Relaxed structures: AgBiSTe

In AgBiSTe, one Bi atom in 8 was replaced by Ti, Sn or Pb. All runs used one cell of 32 atoms, in which the atoms and the lattice relaxed.

Ti substituting for Bi in AgBiSTe (P4/nmm), 1 in 8, spin-polarized, relaxed in r2SCAN:
{"group": "I4mm", "cell": {"a": 9.106, "c": 19.546}, "sites": [["Ag", "8d", 0, 0.2455, 0.9973], ["Ag", "8d", 0, 0.2563, 0.5041], ["Bi", "2a", 0, 0, 0.6762], ["Bi", "4b", 0, 0.5, 0.1716], ["Bi", "8c", 0.2447, 0.2447, 0.3258], ["S", "8d", 0, 0.2379, 0.2448], ["S", "8d", 0, 0.254, 0.751], ["Te", "2a", 0, 0, 0.4139], ["Te", "2a", 0, 0, 0.9037], ["Te", "4b", 0, 0.5, 0.4068], ["Te", "8c", 0.2429, 0.2429, 0.0934], ["Ti", "2a", 0, 0, 0.184]]}

Ti substituting for Bi in AgBiSTe (P4/nmm), 1 in 8, spin-polarized, relaxed in PBEsol:
{"group": "I4mm", "cell": {"a": 9.005, "c": 18.838}, "sites": [["Ag", "8d", 0, 0.2453, 0.9956], ["Ag", "8d", 0, 0.2647, 0.5063], ["Bi", "2a", 0, 0, 0.6736], ["Bi", "4b", 0, 0.5, 0.1686], ["Bi", "8c", 0.2436, 0.2436, 0.3291], ["S", "8d", 0, 0.2343, 0.2434], ["S", "8d", 0, 0.2546, 0.7513], ["Te", "2a", 0, 0, 0.4195], ["Te", "2a", 0, 0, 0.8998], ["Te", "4b", 0, 0.5, 0.4036], ["Te", "8c", 0.239, 0.239, 0.0951], ["Ti", "2a", 0, 0, 0.179]]}

Sn substituting for Bi in AgBiSTe (P4/nmm), 1 in 8, relaxed in r2SCAN:
{"group": "I4mm", "cell": {"a": 9.263, "c": 19.428}, "sites": [["Ag", "8d", 0, 0.2465, 0.4991], ["Ag", "8d", 0, 0.2514, 0.0022], ["Bi", "2a", 0, 0, 0.6738], ["Bi", "4b", 0, 0.5, 0.1766], ["Bi", "8c", 0.2461, 0.2461, 0.3245], ["S", "8d", 0, 0.2479, 0.2485], ["S", "8d", 0, 0.2496, 0.7512], ["Sn", "2a", 0, 0, 0.1693], ["Te", "2a", 0, 0, 0.4059], ["Te", "2a", 0, 0, 0.9145], ["Te", "4b", 0, 0.5, 0.4116], ["Te", "8c", 0.2453, 0.2453, 0.5896]]}

Sn substituting for Bi in AgBiSTe (P4/nmm), 1 in 8, relaxed in PBEsol:
{"group": "I4mm", "cell": {"a": 9.194, "c": 18.489}, "sites": [["Ag", "8d", 0, 0.2454, 0.4999], ["Ag", "8d", 0, 0.2494, 0.0016], ["Bi", "2a", 0, 0, 0.6698], ["Bi", "4b", 0, 0.5, 0.1722], ["Bi", "8c", 0.2469, 0.2469, 0.3285], ["S", "8d", 0, 0.2476, 0.2483], ["S", "8d", 0, 0.2495, 0.7509], ["Sn", "2a", 0, 0, 0.165], ["Te", "2a", 0, 0, 0.4048], ["Te", "2a", 0, 0, 0.9105], ["Te", "4b", 0, 0.5, 0.4105], ["Te", "8c", 0.2473, 0.2473, 0.5918]]}

Pb substituting for Bi in AgBiSTe (P4/nmm), 1 in 8, relaxed in r2SCAN:
{"group": "I4mm", "cell": {"a": 9.286, "c": 19.453}, "sites": [["Ag", "8d", 0, 0.2501, 0.4995], ["Ag", "8d", 0, 0.2535, 0.0017], ["Bi", "2a", 0, 0, 0.6763], ["Bi", "4b", 0, 0.5, 0.1785], ["Bi", "8c", 0.2442, 0.2442, 0.3243], ["Pb", "2a", 0, 0, 0.158], ["S", "8d", 0, 0.2488, 0.2488], ["S", "8d", 0, 0.2491, 0.7521], ["Te", "2a", 0, 0, 0.4078], ["Te", "2a", 0, 0, 0.916], ["Te", "4b", 0, 0.5, 0.4112], ["Te", "8c", 0.2457, 0.2457, 0.5893]]}

Pb substituting for Bi in AgBiSTe (P4/nmm), 1 in 8, relaxed in PBEsol:
{"group": "I4mm", "cell": {"a": 9.214, "c": 18.539}, "sites": [["Ag", "8d", 0, 0.2491, 0.4994], ["Ag", "8d", 0, 0.253, 0.0018], ["Bi", "2a", 0, 0, 0.6715], ["Bi", "4b", 0, 0.5, 0.1742], ["Bi", "8c", 0.2459, 0.2459, 0.3284], ["Pb", "2a", 0, 0, 0.1555], ["S", "8d", 0, 0.2485, 0.2489], ["S", "8d", 0, 0.2488, 0.7517], ["Te", "2a", 0, 0, 0.4064], ["Te", "2a", 0, 0, 0.913], ["Te", "4b", 0, 0.5, 0.4096], ["Te", "8c", 0.2462, 0.2462, 0.5914]]}
